MoMnCoZn (F-43m)

MoMnCoZn was derived from MoMnFeAl (F-43m) by replacing Al by Zn, then replacing Fe by Co.

How was it computed?
The geometry is from PBEsol (GPAW, 650 eV cutoff) under symmetry constraints. Values from the machine-learned potential MACE-MPA-0 follow a separate relaxation.

Computing times, on virtual CPUs of a shared Intel Xeon server
Method | k-points | One run
PBEsol (GPAW) | 10×10×10 | 99 s on 2 CPUs
r2SCAN (Quantum ESPRESSO) | 10×10×10 | not given
TM (VASP) | 10×10×10 | not given
RPA@PBEsol (VASP) | n/a | not given
MACE-MPA-0 | n/a | under 1 s on 1 CPU
PBEsol+DMFT (w2dynamics) | 18×18×18 | not given
One run is the wall time to compute the 4-atom cell from scratch, at fixed geometry with those k-points, plus any analysis of its bands, orbitals and charges, which differs between methods. The RPA's time for a cell covers about twenty starts of its program, on the primitive cell and several k-meshes, which count as one run. DMFT's k-points and times are for primitive cells, which can have fewer atoms, and one run covers its bands and all the iterations of its loop.

The properties listed below are for a state with no moment on Co or Mn. The formation energy's elemental references include antiferromagnetic fcc Mn. The Fermi velocity is from interpolated bands, which at times puts it 10 to 20% too low. The density of states is a broadened average over interpolated bands, and can be 20% or more from the value at the Fermi level itself.

What does the calculation predict?
Property | Method and value
Formation energy (eV/atom) | PBEsol gives 0.050, MACE-MPA-0 gives 0.056
Volume per atom (Å³) | PBEsol gives 12.11, MACE-MPA-0 gives 12.84
Bulk modulus (GPa) | MACE-MPA-0 gives 177
Density of states at E_F (states/eV per atom) | PBEsol gives 0.40
Mean Fermi velocity (10⁵ m/s) | PBEsol gives 2.0

It has no band gap in PBEsol, and the states at the Fermi level are mainly Co d and Mn d. Dynamical mean-field theory (PBEsol+DMFT in w2dynamics; U = 7.3 eV and J = 0.88 eV on Co d; U = 6 eV and J = 0.76 eV on Mn d; U = 3.2 eV and J = 0.53 eV on Mo d) describes the paramagnet at 600 K. Such results depend on U and J. The paramagnet is a Fermi liquid. It has a mass enhancement of 1.5 and no large unscreened d moment.

What is known of its stability?
At 0 K, MACE-MPA-0 finds no imaginary vibration in a supercell of 32 atoms. In PBEsol it is unstable against its elements. The RPA's numerical error is about 5 meV per atom in a crystal with a clear gap and 15 in one without (40 in a magnetic metal), or at times three times that, so it doesn't resolve smaller differences. Its formation energies count from magnetic elements whose own energies can be 0.1 to 0.2 eV per atom off. In RPA@PBEsol (VASP), at the PBEsol geometry and so with some strain energy, this crystal's formation energy from the elements is 0.079 eV/atom.

Where are the atoms?
The crystal is cubic (F-43m). Its primitive cell in fractional coordinates:
a, b, c = 4.092, 4.092, 4.092 Å; α, β, γ = 60°, 60°, 60°
Zn 0.5 0.5 0.5
Mn 0.75 0.75 0.75
Co 0.25 0.25 0.25
Mo 0 0 0